Crystal record: Zr3Ti2VC6 (C2/m)

The starting structure is that of ZrTiC2 (R-3m), with 1/3 of the Ti replaced by V in one ordered arrangement.

Quantum ESPRESSO relaxed the cell in PBE, with PseudoDojo 0.4.1 norm-conserving PBE pseudopotentials, cutoffs of 80 Ry for the orbitals and 320 Ry for the density, and Gaussian smearing of 0.1 eV. A copy was also relaxed with the machine-learned potential PET-OMAD-S.

Computing times, on virtual CPUs of a shared server
Method | k-points | One run
PBE (Quantum ESPRESSO) | 7×7×6 | 3.9 min on 16 CPUs
r2SCAN (VASP) | 7×7×6 | not given
PET-OMAD-S | n/a | under 1 s on 1 CPU
One run is the wall time to compute the 12-atom cell from scratch, at fixed geometry with those k-points, plus any analysis of its bands, orbitals and charges, which differs between methods.

The density of states is a broadened average over interpolated bands, and can be 20% or more from the value at the Fermi level itself. The formation energy's elemental references include diamond-cubic C.

Formation energy (eV/atom): PBE gives −0.780, PET-OMAD-S gives −0.813
Volume per atom (Å³): PBE gives 11.38, PET-OMAD-S gives 11.06
Bulk modulus (GPa): PET-OMAD-S gives 242
Density of states within 0.4 eV of E_F (states/eV per atom): PBE gives 0.26

It has no band gap in PBE.

At 0 K, PET-OMAD-S finds no imaginary vibration at the zone centre.

The crystal is monoclinic (C2/m). Its primitive cell in fractional coordinates:
a, b, c = 5.52, 5.52, 5.496 Å; α, β, γ = 99.64°, 99.64°, 120.02°
C 0.5942 0.9234 0.27
C 0.0766 0.4058 0.73
C 0.2521 0.2521 0.2688
C 0.7479 0.7479 0.7312
C 0.9234 0.5942 0.27
C 0.4058 0.0766 0.73
Ti 0.3336 0.6664 0.5
Ti 0.6664 0.3336 0.5
V 0 0 0.5
Zr 0.833 0.167 0
Zr 0.5 0.5 0
Zr 0.167 0.833 0